Relaxed structures: Cd5SeTe4

Films of Cd5SeTe4 with (010) faces were cut to different thicknesses. Each has the bulk's composition, and bare surfaces. Indices refer to the conventional cell of the ordered crystal (Cm). On the cubic axes of the simpler crystal in which Se and Te aren't told apart, (010) is of the type {110}. The in-plane lattice was held at the bulk's, and all atoms relaxed.

Cd5SeTe4 (R3m), relaxed in PBEsol (GPAW):
{"group": "R3m", "cell": {"a": 4.521, "c": 55.318}, "sites": [["Cd", "3a", 0, 0, 0.0029], ["Cd", "3a", 0, 0, 0.2], ["Cd", "3a", 0, 0, 0.3969], ["Cd", "3a", 0, 0, 0.6015], ["Cd", "3a", 0, 0, 0.7985], ["Se", "3a", 0, 0, 0.0506], ["Te", "3a", 0, 0, 0.2506], ["Te", "3a", 0, 0, 0.4476], ["Te", "3a", 0, 0, 0.652], ["Te", "3a", 0, 0, 0.8491]]}

The (010) surface of Cd5SeTe4 (R3m), 4.5 Å film, relaxed in PBEsol (GPAW):
20
Lattice="18.6221 -0.0075 0 -1.0928 7.7539 0 0 0 15.2647" pbc="T T F"
Te 17.397 1.422 6.188
Te 9.699 2.847 6.195
Te 13.003 6.011 6.195
Te 5.284 7.442 6.212
Se 2.013 4.445 6.472
Cd 14.972 0.651 7.27
Cd 7.264 2.085 7.261
Cd -0.33 3.77 7.344
Cd 10.574 5.241 7.269
Cd 2.843 6.757 7.302
Cd -0.877 7.647 7.921
Cd 11.12 1.364 7.995
Cd 3.39 2.88 7.962
Cd 14.425 4.528 7.994
Cd 6.718 5.962 8.003
Se 2.56 0.568 8.792
Te 13.549 2.134 9.07
Te 5.83 3.565 9.053
Te 16.85 5.299 9.077
Te 9.152 6.724 9.07

The (010) surface of Cd5SeTe4 (R3m), 6.8 Å film, relaxed in PBEsol (GPAW):
30
Lattice="18.6221 -0.0075 0 -1.0928 7.7539 0 0 0 17.5294" pbc="T T F"
Te 17.64 1.174 6.271
Te 9.859 2.674 6.267
Te 13.171 5.816 6.265
Te 5.363 7.313 6.282
Se 2.169 4.331 6.507
Cd 15.045 0.601 6.97
Cd 7.268 2.09 6.962
Cd -0.279 3.722 7.008
Cd 10.582 5.23 6.968
Cd 2.792 6.771 7.094
Cd 18.554 0.257 8.765
Se 2.594 0.568 8.765
Cd 10.752 1.76 8.765
Te 13.574 2.104 8.765
Cd 3.022 3.251 8.765
Te 5.826 3.604 8.765
Cd 14.049 4.897 8.765
Te 16.865 5.244 8.765
Cd 6.296 6.395 8.765
Te 9.117 6.733 8.765
Cd 2.792 6.771 10.436
Cd -0.279 3.722 10.521
Cd 15.045 0.601 10.56
Cd 7.268 2.09 10.567
Cd 10.582 5.23 10.561
Se 2.169 4.331 11.023
Te 5.363 7.313 11.247
Te 17.64 1.174 11.258
Te 9.859 2.674 11.262
Te 13.171 5.816 11.264

The (010) surface of Cd5SeTe4 (R3m), 9.1 Å film, relaxed in PBEsol (GPAW):
40
Lattice="18.6221 -0.0075 0 -1.0928 7.7539 0 0 0 19.7942" pbc="T T F"
Te 17.619 1.211 6.187
Te 9.812 2.694 6.185
Te 13.177 5.829 6.189
Te 5.33 7.33 6.217
Se 2.17 4.34 6.554
Cd 15.091 0.555 7.069
Cd 7.29 2.039 7.08
Cd 10.65 5.169 7.061
Cd -0.244 3.67 7.157
Cd 2.856 6.735 7.276
Cd 0.014 0.171 8.547
Cd 10.835 1.652 8.542
Cd 6.433 6.277 8.532
Cd 14.159 4.796 8.567
Cd 3.09 3.158 8.685
Te 13.612 2.048 8.849
Se 2.628 0.515 8.902
Te 5.873 3.543 8.894
Te 16.929 5.197 8.905
Te 9.204 6.662 8.861
Te 17.475 1.32 10.889
Te 9.75 2.785 10.933
Se 2.081 4.392 10.893
Te 13.065 5.925 10.945
Te 5.327 7.42 10.9
Cd 2.544 7.035 11.109
Cd 14.705 0.919 11.227
Cd -0.533 4.048 11.247
Cd 6.98 2.4 11.262
Cd 10.288 5.529 11.253
Cd 3.403 2.858 12.518
Cd -0.791 7.547 12.637
Cd 11.197 1.292 12.733
Cd 14.545 4.432 12.725
Cd 6.743 5.916 12.714
Se 2.717 0.463 13.241
Te 13.724 1.952 13.605
Te 5.876 3.453 13.577
Te 17.072 5.088 13.607
Te 9.265 6.571 13.609
